Computed properties of Ir2CoGa (P4/mmm)

Ir2CoGa was built from Ir2NiGa (P4/mmm) by replacing Ni by Co.

Structure relaxed by PBEsol in our DFT code. Also run on that structure: all-electron LDA (FLEUR). Relaxed separately: the hybrid HSE06 (our DFT code) and r2SCAN (our DFT code).

Computing times, on virtual CPUs of a shared Intel Xeon server
Method | k-points | One run
PBEsol (our DFT code) | 8×8×12 | 88 s on 1 CPU
LDA (FLEUR) | 8×8×12 | not given
OFR2 (VASP) | 8×8×12 | not given
r2SCAN (our DFT code) | 8×8×12 | 1.7 min on 1 CPU
HSE06 (our DFT code) | 7×7×10 | 72 s on 6 CPUs
PBEsol+DMFT (w2dynamics) | 20×14×14 | not given
One run is the wall time to compute the 4-atom cell from scratch, at fixed geometry with those k-points, plus any analysis of its bands, orbitals and charges, which differs between methods. DMFT's k-points and times are for primitive cells, which can have fewer atoms, and one run covers its bands and all the iterations of its loop.

A machine-learned potential finds that this structure, once disturbed, distorts and gains at least 27 meV per atom. The Fermi velocity is from interpolated bands, which at times puts it 10 to 20% too low. HSE06 tends to make a metal's bands too wide and its moments too large, so a GGA is often nearer to measurement. The density of states is a broadened average over interpolated bands, and can be 20% or more from the value at the Fermi level itself. Bulk Ir2CoGa was computed with parallel spins. At its relaxed geometry under PBEsol, one antiparallel start ends about 30 meV per magnetic atom lower, so the moment, gap and stability given are not the ground state's.

data_Ir2CoGa
_symmetry_space_group_name_H-M 'P4/mmm'
_symmetry_Int_Tables_number 123
_cell_length_a 4.257
_cell_length_b 4.257
_cell_length_c 2.864
_cell_angle_alpha 90
_cell_angle_beta 90
_cell_angle_gamma 90
loop_
_atom_site_label
_atom_site_fract_x
_atom_site_fract_y
_atom_site_fract_z
Co1 0 0 0
Ga1 0.5 0.5 0
Ir1 0 0.5 0.5

Property | PBEsol | HSE06 | r2SCAN | LDA
Formation energy (eV/atom) | −0.085 | n/a | n/a | n/a
Spin moment per atom (μB) | 0.36 | 0.83 | 0.80 | 0.30
Volume per atom (Å³) | 12.98 | n/a | n/a | n/a
Density of states at E_F (states/eV per atom) | 1.30 | 0.29 | 0.50 | 1.30
Highest phonon at Γ (cm⁻¹) | 249 | n/a | n/a | n/a
Mean Fermi velocity (10⁵ m/s) | 2.3 | n/a | 4.2 | 2.4

It has no band gap in PBEsol, and the states at the Fermi level are mainly Co d and Ir d. It has none in HSE06 either. The machine-learned potential SevenNet-0 has no result, as it relaxes the parent to another structure. Dynamical mean-field theory (PBEsol+DMFT in w2dynamics; U = 7.3 eV and J = 0.88 eV on Co d) describes the paramagnet at 600 K. Such results depend on U and J. The paramagnet is a metal whose quasiparticles are damped, so its mass enhancement is rough. It has a mass enhancement of 2.3 and unscreened d moments of up to 1.1 μB.

At 0 K, PBEsol finds it unstable against strain, though r2SCAN finds no imaginary vibration at the zone centre.